Relaxed structures: Ga2Al2AsSb3

One point defect at a time was put into Ga2Al2AsSb3: Ga-on-Al antisite (site 2 of 2); Sb vacancy (next to 1 Al and 3 Ga). The perfect cell has 32 atoms. Its lattice was held, and the atoms relaxed.

A neutral Ga-on-Al antisite (site 2 of 2) in Ga2Al2AsSb3 (P3m1), 32-atom cell, relaxed in r2SCAN:
{"group": "P3m1", "cell": {"a": 8.523, "c": 14.072}, "sites": [["Al", "1c", "2/3", "1/3", 0.7538], ["Al", "3d", 0.1665, 0.333, 0.7532], ["Al", "3d", 0.5002, 0.0005, 0.4955], ["As", "1c", "2/3", "1/3", 0.0626], ["As", "3d", 0.1666, 0.3332, 0.0631], ["Ga", "1a", 0, 0, 0.0103], ["Ga", "1a", 0, 0, 0.4954], ["Ga", "1c", "2/3", "1/3", 0.2382], ["Ga", "3d", 0.0001, 0.5001, 0.0101], ["Ga", "3d", 0.1666, 0.3332, 0.239], ["Sb", "1a", 0, 0, 0.3062], ["Sb", "1a", 0, 0, 0.8205], ["Sb", "1c", "2/3", "1/3", 0.5635], ["Sb", "3d", 0.0003, 0.5002, 0.8204], ["Sb", "3d", 0.1663, 0.3325, 0.5628], ["Sb", "3d", 0.5001, 0.0003, 0.3055]]}

A neutral Ga-on-Al antisite (site 2 of 2) in Ga2Al2AsSb3 (P3m1), 32-atom cell, relaxed in PBEsol:
{"group": "P3m1", "cell": {"a": 8.493, "c": 14.033}, "sites": [["Al", "1c", "2/3", "1/3", 0.754], ["Al", "3d", 0.1665, 0.3329, 0.7532], ["Al", "3d", 0.5002, 0.0005, 0.4953], ["As", "1c", "2/3", "1/3", 0.062], ["As", "3d", 0.1666, 0.3332, 0.0627], ["Ga", "1a", 0, 0, 0.0108], ["Ga", "1a", 0, 0, 0.4951], ["Ga", "1c", "2/3", "1/3", 0.2378], ["Ga", "3d", 0.0002, 0.5001, 0.0106], ["Ga", "3d", 0.1666, 0.3332, 0.2386], ["Sb", "1a", 0, 0, 0.3062], ["Sb", "1a", 0, 0, 0.8211], ["Sb", "1c", "2/3", "1/3", 0.5638], ["Sb", "3d", 0.0004, 0.5002, 0.8209], ["Sb", "3d", 0.1661, 0.3323, 0.5629], ["Sb", "3d", 0.5002, 0.0003, 0.3053]]}

A neutral Sb vacancy (next to 1 Al and 3 Ga) in Ga2Al2AsSb3 (P3m1), 32-atom cell, relaxed in r2SCAN:
31
Lattice="4.2613 -7.3808 0 -8.5226 0 0 0 0 -14.0723" pbc="T T T"
Sb -0.025 -2.455 -11.562
Sb -2.181 -6.13 -11.536
Sb 2.127 -6.133 -11.484
Sb -4.284 -2.481 -11.517
Al -0.035 -7.377 -10.634
Al -2.138 -3.677 -10.553
Al 2.069 -3.662 -10.519
Al -0.024 -0.029 -10.529
Sb -4.313 -0.006 -7.96
Sb -2.218 -3.708 -7.853
Sb 1.896 -3.614 -7.784
Sb -0.082 -0.123 -7.807
Al -2.196 -6.205 -6.985
Al 2.076 -6.127 -7.026
Al -4.389 -2.465 -7.008
Al -0.242 -2.498 -6.496
Sb 2.059 -6.192 -4.344
Sb -2.151 -6.106 -4.319
Sb -4.215 -2.396 -4.339
Ga -1.806 -3.481 -3.717
Ga -0.015 -0.034 -3.436
Ga -0.071 -7.353 -3.302
Ga -6.057 -3.867 -3.252
As -2.058 -3.637 -1.086
As -4.246 -7.368 -0.937
As 0.009 -7.361 -0.834
As -6.346 -3.685 -0.848
Ga -2.122 -6.083 -0.179
Ga -4.179 -2.46 -0.153
Ga -0.018 -2.436 -0.174
Ga 2.159 -6.155 -0.11

A neutral Sb vacancy (next to 1 Al and 3 Ga) in Ga2Al2AsSb3 (P3m1), 32-atom cell, relaxed in PBEsol:
31
Lattice="4.2465 -7.3551 0 -8.493 0 0 0 0 -14.0334" pbc="T T T"
Sb -2.186 -6.102 -11.51
Sb -4.269 -2.483 -11.484
Sb -0.023 -2.447 -11.546
Sb 2.13 -6.105 -11.444
Al -0.038 -7.349 -10.628
Al -2.12 -3.658 -10.506
Al 2.053 -3.642 -10.463
Al -0.023 -0.04 -10.478
Sb -4.289 -0.01 -7.959
Sb -2.192 -3.686 -7.81
Sb -0.081 -0.162 -7.757
Sb 1.824 -3.565 -7.732
Al -2.184 -6.192 -6.98
Al 2.076 -6.088 -7.039
Al -4.389 -2.466 -7.014
Al -0.283 -2.483 -6.316
Sb 2.037 -6.177 -4.358
Sb -2.141 -6.081 -4.316
Sb -4.192 -2.372 -4.346
Ga -1.788 -3.452 -3.745
Ga -0.025 -0.054 -3.466
Ga -0.075 -7.322 -3.277
Ga -6.004 -3.872 -3.246
As -2.042 -3.624 -1.117
As -4.226 -7.346 -0.957
As 0.015 -7.336 -0.811
As -6.316 -3.674 -0.843
Ga -2.117 -6.058 -0.192
Ga -4.153 -2.46 -0.157
Ga -0.013 -2.428 -0.188
Ga 2.167 -6.135 -0.107
